Relaxed structures: Co5NiCu

In Co5NiCu, every Ni atom was replaced by Al, Ag or Pt. Each began in the structure of Co5NiCu, and the atoms and the lattice relaxed within its symmetry.

Co5NiCu (I4mm), spin-polarized, relaxed in r2SCAN:
{"group": "I4mm", "cell": {"a": 2.469, "c": 25.041}, "sites": [["Co", "2a", 0, 0, 0.2852], ["Co", "2a", 0, 0, 0.4254], ["Co", "2a", 0, 0, 0.5739], ["Co", "2a", 0, 0, 0.7152], ["Co", "2a", 0, 0, 0.8559], ["Cu", "2a", 0, 0, 0.9996], ["Ni", "2a", 0, 0, 0.1448]]}

Co5AgCu (I4mm), spin-polarized, relaxed in r2SCAN:
{"group": "I4mm", "cell": {"a": 2.567, "c": 25.466}, "sites": [["Ag", "2a", 0, 0, 0.1445], ["Co", "2a", 0, 0, 0.2924], ["Co", "2a", 0, 0, 0.4233], ["Co", "2a", 0, 0, 0.5617], ["Co", "2a", 0, 0, 0.7278], ["Co", "2a", 0, 0, 0.858], ["Cu", "2a", 0, 0, 0.9923]]}

Co5PtCu (I4mm), spin-polarized, relaxed in r2SCAN:
{"group": "I4mm", "cell": {"a": 2.601, "c": 24.362}, "sites": [["Co", "2a", 0, 0, 0.2903], ["Co", "2a", 0, 0, 0.424], ["Co", "2a", 0, 0, 0.5663], ["Co", "2a", 0, 0, 0.7232], ["Co", "2a", 0, 0, 0.8575], ["Cu", "2a", 0, 0, 0.9946], ["Pt", "2a", 0, 0, 0.144]]}

Co5PtCu (I4mm), held on the lattice of Co5NiCu, spin-polarized, relaxed in PBEsol:
{"group": "I4mm", "cell": {"a": 2.448, "c": 24.611}, "sites": [["Co", "2a", 0, 0, 0.2896], ["Co", "2a", 0, 0, 0.4244], ["Co", "2a", 0, 0, 0.5662], ["Co", "2a", 0, 0, 0.7227], ["Co", "2a", 0, 0, 0.8582], ["Cu", "2a", 0, 0, 0.9954], ["Pt", "2a", 0, 0, 0.1436]]}

Co5PtCu (I4mm), held on the lattice of Co5NiCu, spin-polarized, relaxed in r2SCAN:
{"group": "I4mm", "cell": {"a": 2.469, "c": 25.042}, "sites": [["Co", "2a", 0, 0, 0.2897], ["Co", "2a", 0, 0, 0.4245], ["Co", "2a", 0, 0, 0.5664], ["Co", "2a", 0, 0, 0.7225], ["Co", "2a", 0, 0, 0.8578], ["Cu", "2a", 0, 0, 0.9954], ["Pt", "2a", 0, 0, 0.1438]]}
